Relaxed structures: Si3GeSn2

A uniaxial stress strained Si3GeSn2 along [010]. Positive strain is tensile. Indices refer to the conventional cell of the ordered crystal (Imm2). On the tetragonal axes of the simpler crystal in which Si and Ge aren't told apart, [010] is of the type <100>. The atoms and the rest of the lattice relaxed, so that the only stress is the imposed one.

Si3GeSn2 (Imm2), -2% uniaxial strain along [010], relaxed in PBEsol (GPAW):
{"group": "Imm2", "cell": {"a": 4.051, "b": 4.121, "c": 17.708}, "sites": [["Ge", "2b", 0, 0.5, 0.7402], ["Si", "2a", 0, 0, 0.1642], ["Si", "2b", 0, 0.5, 0.0931], ["Si", "2b", 0, 0.5, 0.418], ["Sn", "2a", 0, 0, 0.5042], ["Sn", "2a", 0, 0, 0.8302]]}

Si3GeSn2 (Imm2), -1% uniaxial strain along [010], relaxed in PBEsol (GPAW):
{"group": "Imm2", "cell": {"a": 4.093, "b": 4.119, "c": 17.637}, "sites": [["Ge", "2a", 0, 0, 0.74], ["Si", "2a", 0, 0, 0.0928], ["Si", "2a", 0, 0, 0.4177], ["Si", "2b", 0, 0.5, 0.1644], ["Sn", "2b", 0, 0.5, 0.5046], ["Sn", "2b", 0, 0.5, 0.8305]]}

Si3GeSn2 (Imm2), +1% uniaxial strain along [010], relaxed in PBEsol (GPAW):
{"group": "Imm2", "cell": {"a": 4.115, "b": 4.175, "c": 17.489}, "sites": [["Ge", "2b", 0, 0.5, 0.7606], ["Si", "2a", 0, 0, 0.8352], ["Si", "2b", 0, 0.5, 0.0828], ["Si", "2b", 0, 0.5, 0.4076], ["Sn", "2a", 0, 0, 0.169], ["Sn", "2a", 0, 0, 0.4948]]}

Si3GeSn2 (Imm2), +2% uniaxial strain along [010], relaxed in PBEsol (GPAW):
{"group": "Imm2", "cell": {"a": 4.114, "b": 4.217, "c": 17.412}, "sites": [["Ge", "2a", 0, 0, 0.7609], ["Si", "2a", 0, 0, 0.083], ["Si", "2a", 0, 0, 0.4078], ["Si", "2b", 0, 0.5, 0.8351], ["Sn", "2b", 0, 0.5, 0.1687], ["Sn", "2b", 0, 0.5, 0.4945]]}

Si3GeSn2 (Imm2), +2% uniaxial strain along [010], other dimensions held, relaxed in PBEsol (GPAW):
{"group": "Imm2", "cell": {"a": 4.117, "b": 4.217, "c": 17.563}, "sites": [["Ge", "2a", 0, 0, 0.7607], ["Si", "2a", 0, 0, 0.083], ["Si", "2a", 0, 0, 0.4079], ["Si", "2b", 0, 0.5, 0.8351], ["Sn", "2b", 0, 0.5, 0.1687], ["Sn", "2b", 0, 0.5, 0.4946]]}
